Relaxed structures: AlAs

One point defect at a time was put into AlAs: As vacancy; Al interstitial; Li interstitial. The perfect cell has 48 atoms. Its lattice was held, and the atoms relaxed.

A neutral As vacancy in AlAs (P63mc), 48-atom cell, spin-polarized, relaxed in r2SCAN (VASP):
{"group": "R3", "cell": {"a": 13.873, "c": 19.763}, "sites": [["Al", "3a", 0, 0, 0.1625], ["Al", "3a", 0, 0, 0.5004], ["Al", "3a", 0, 0, 0.8287], ["Al", "9b", 0.0002, 0.6668, 0.6672], ["Al", "9b", 0.0003, 0.1454, 0.9989], ["Al", "9b", 0.0025, 0.5007, 0.8335], ["Al", "9b", 0.003, 0.172, 0.6657], ["Al", "9b", 0.1654, 0.4954, 0.0007], ["Al", "9b", 0.1666, 0.832, 0.8335], ["Al", "9b", 0.1669, 0.8324, 0.5004], ["As", "3a", 0, 0, 0.3756], ["As", "3a", 0, 0, 0.7048], ["As", "9b", 0.0007, 0.6672, 0.209], ["As", "9b", 0.001, 0.165, 0.8741], ["As", "9b", 0.0103, 0.5052, 0.7086], ["As", "9b", 0.1655, 0.4988, 0.2078], ["As", "9b", 0.1662, 0.3337, 0.3756], ["As", "9b", 0.1664, 0.0011, 0.2095], ["As", "9b", 0.1712, 0.3431, 0.7082]]}

A neutral As vacancy in AlAs (P63mc), 48-atom cell, spin-polarized, relaxed in PBEsol (GPAW):
{"group": "R3", "cell": {"a": 13.893, "c": 19.778}, "sites": [["Al", "3a", 0, 0, 0.1671], ["Al", "3a", 0, 0, 0.4955], ["Al", "3a", 0, 0, 0.8233], ["Al", "9b", 0.0003, 0.6664, 0.0009], ["Al", "9b", 0.0003, 0.5011, 0.1675], ["Al", "9b", 0.0019, 0.5004, 0.4993], ["Al", "9b", 0.0033, 0.1724, 0.3326], ["Al", "9b", 0.1418, 0.0002, 0.6688], ["Al", "9b", 0.1661, 0.4963, 0.6662], ["Al", "9b", 0.1674, 0.8323, 0.1674], ["As", "3a", 0, 0, 0.0419], ["As", "3a", 0, 0, 0.3714], ["As", "9b", 0, 0.168, 0.2078], ["As", "9b", 0.0006, 0.1638, 0.5429], ["As", "9b", 0.0013, 0.6674, 0.8757], ["As", "9b", 0.0103, 0.5048, 0.3742], ["As", "9b", 0.1647, 0.0011, 0.8739], ["As", "9b", 0.1656, 0.3334, 0.0421], ["As", "9b", 0.171, 0.3431, 0.3756]]}

A neutral Al interstitial in AlAs (P63mc), 48-atom cell, relaxed in r2SCAN (VASP):
{"group": "R3", "cell": {"a": 13.873, "c": 19.763}, "sites": [["Al", "3a", 0, 0, 0.7613], ["Al", "9b", 0.0001, 0.833, 0.5001], ["Al", "9b", 0.0003, 0.8329, 0.8358], ["Al", "9b", 0.0003, 0.335, 0.8341], ["Al", "9b", 0.0004, 0.1666, 0.3331], ["Al", "9b", 0.0072, 0.6735, 0.9978], ["Al", "9b", 0.1622, 0.4955, 0.3316], ["Al", "9b", 0.166, 0.499, 0.6674], ["Al", "9b", 0.1661, 0.1659, 0.1663], ["As", "9b", 0.0002, 0.829, 0.7071], ["As", "9b", 0.0003, 0.8343, 0.0416], ["As", "9b", 0.0003, 0.1663, 0.2085], ["As", "9b", 0.0007, 0.6683, 0.2076], ["As", "9b", 0.0017, 0.3342, 0.043], ["As", "9b", 0.1639, 0.497, 0.5429], ["As", "9b", 0.1658, 0.1655, 0.3754], ["As", "9b", 0.1663, 0.0002, 0.5414]]}

A neutral Al interstitial in AlAs (P63mc), 48-atom cell, relaxed in PBEsol (GPAW):
{"group": "R3", "cell": {"a": 13.893, "c": 19.778}, "sites": [["Al", "3a", 0, 0, 0.7685], ["Al", "9b", 0.0001, 0.1705, 0.666], ["Al", "9b", 0.0001, 0.8274, 0.8363], ["Al", "9b", 0.0002, 0.1666, 0.3328], ["Al", "9b", 0.0002, 0.3348, 0.8336], ["Al", "9b", 0.0007, 0.8355, 0.1655], ["Al", "9b", 0.0069, 0.6724, 0.9986], ["Al", "9b", 0.1659, 0.1651, 0.5003], ["Al", "9b", 0.166, 0.4991, 0.666], ["As", "9b", 0.0003, 0.8345, 0.0406], ["As", "9b", 0.0008, 0.1671, 0.5419], ["As", "9b", 0.0009, 0.6619, 0.875], ["As", "9b", 0.002, 0.3339, 0.0423], ["As", "9b", 0.1625, 0.6667, 0.3747], ["As", "9b", 0.1652, 0.165, 0.3755], ["As", "9b", 0.1653, 0.4985, 0.5409], ["As", "9b", 0.1667, 0.0007, 0.2081]]}

A neutral Li interstitial in AlAs (P63mc), 48-atom cell, relaxed in r2SCAN (VASP):
{"group": "R3", "cell": {"a": 13.873, "c": 19.763}, "sites": [["Al", "9b", 0, 0.3339, 0.4992], ["Al", "9b", 0.0003, 0.1662, 0.999], ["Al", "9b", 0.0003, 0.1694, 0.6657], ["Al", "9b", 0.0011, 0.8356, 0.166], ["Al", "9b", 0.002, 0.6677, 0.0008], ["Al", "9b", 0.1589, 0.6669, 0.5026], ["Al", "9b", 0.1654, 0.1645, 0.4999], ["Al", "9b", 0.1667, 0.0006, 0.3328], ["As", "9b", 0.0002, 0.1655, 0.8734], ["As", "9b", 0.0003, 0.3348, 0.7077], ["As", "9b", 0.0006, 0.8345, 0.3752], ["As", "9b", 0.001, 0.1678, 0.5414], ["As", "9b", 0.0055, 0.6721, 0.2095], ["As", "9b", 0.1664, 0.6669, 0.3756], ["As", "9b", 0.1667, 0.1664, 0.0411], ["As", "9b", 0.167, 0.4992, 0.8746], ["Li", "3a", 0, 0, 0.7692]]}

A neutral Li interstitial in AlAs (P63mc), 48-atom cell, relaxed in PBEsol (GPAW):
{"group": "R3", "cell": {"a": 13.893, "c": 19.778}, "sites": [["Al", "9b", 0.0002, 0.334, 0.4992], ["Al", "9b", 0.0003, 0.1692, 0.6661], ["Al", "9b", 0.0003, 0.1663, 0.9986], ["Al", "9b", 0.0012, 0.8359, 0.1658], ["Al", "9b", 0.0023, 0.6679, 0.001], ["Al", "9b", 0.1581, 0.6669, 0.5026], ["Al", "9b", 0.1652, 0.1641, 0.5], ["Al", "9b", 0.1667, 0.0005, 0.3327], ["As", "9b", 0.0001, 0.6603, 0.8763], ["As", "9b", 0.0002, 0.1652, 0.873], ["As", "9b", 0.0004, 0.335, 0.7076], ["As", "9b", 0.0005, 0.8346, 0.3753], ["As", "9b", 0.0012, 0.1681, 0.5416], ["As", "9b", 0.1661, 0.6669, 0.3756], ["As", "9b", 0.1665, 0.1662, 0.0408], ["As", "9b", 0.167, 0.499, 0.8745], ["Li", "3a", 0, 0, 0.7708]]}
